Computed properties of Ca3HfZrO7 (I4mm)

This crystal was built from Ca3HfTiO7 (I4mm; itself made from Sr3Ti2O7 by substitution) by replacing Ti by Zr.

Method
We optimised the atoms and lattice with plane-wave r2SCAN in VASP, keeping the symmetry. We then ran G0W0@HSE06 (VASP) on the result. For comparison we relaxed it with PBEsol (VASP).

Computing times, on virtual CPUs of a shared AMD EPYC server
Method | k-points | One run
r2SCAN (VASP) | 8×8×8 | 3.4 min on 6 CPUs
PBEsol (VASP) | 8×8×8 | 2.7 min on 4 CPUs
G0W0@HSE06 (VASP) | 2×2×2 | 11 min on 16 CPUs
evGW0@r2SCAN (VASP) | 2×2×2 | 6.1 min on 12 CPUs
G0W0+BSE (VASP) | 5×5×5 | 17 min on 16 CPUs
One run is the wall time to compute the 12-atom cell from scratch, at fixed geometry with those k-points, plus any analysis of its bands, orbitals and charges, which differs between methods. The time of a method with +BSE in its name includes its semilocal bands and screening, but not the run whose gap it borrows.

A machine-learned potential finds that this structure, once disturbed, distorts and gains at least 107 meV per atom. The G0W0@HSE06 gap is rough, as its basis and k-mesh aren't fully converged.

Structure
data_Ca3HfZrO7
_symmetry_space_group_name_H-M 'I4mm'
_symmetry_Int_Tables_number 107
_cell_length_a 4.082
_cell_length_b 4.082
_cell_length_c 20.147
_cell_angle_alpha 90
_cell_angle_beta 90
_cell_angle_gamma 90
loop_
_atom_site_label
_atom_site_fract_x
_atom_site_fract_y
_atom_site_fract_z
O1 0 0.5 0.1004
O2 0 0 0.205
O3 0 0 0.9991
O4 0 0.5 0.3992
O5 0 0 0.7962
Ca1 0 0 0.6876
Ca2 0 0 0.4993
Ca3 0 0 0.3137
Zr1 0 0 0.1028
Hf1 0 0 0.8972

Stability
At 0 K, the machine-learned potential MACE-MPA-0 finds it unstable, with imaginary vibration at the zone centre (down to 149i cm⁻¹).

Properties
Band gap (eV): r2SCAN gives 3.77, G0W0@HSE06 gives 5.45, PBEsol gives 3.14
Formation energy (eV/atom): r2SCAN gives −3.465, PBEsol gives −3.246
Volume per atom (Å³): r2SCAN gives 13.99, PBEsol gives 13.85
Harmonic-mean electron mass (m_e): r2SCAN gives 0.555

In r2SCAN the gap is indirect; the valence edge is mainly O p; the conduction edge is mainly Zr d. The self-consistent evGW0@r2SCAN in the program VASP gives a band gap of 5.23 eV. Excitons were added by the Bethe-Salpeter equation (G0W0+BSE, in VASP), on r2SCAN bands moved rigidly to the gap of G0W0@HSE06. In tests, such excitons' binding energies lay 10 to 90% above those of published calculations. The ions are held still. In a polar crystal their screening weakens the real binding, at times severalfold if it is well under 1 eV. The equation's k-mesh and limited bands can put its refractive index 5% off, or 10% near the absorption edge. Too narrow a borrowed gap puts the excitons too low by as much, and an index too high. In G0W0+BSE, the lowest direct exciton's binding energy is 0.55 eV and the mean refractive index at 589 nm is 1.97. The binding energy counts from the smallest direct gap, and that exciton is dark or weak.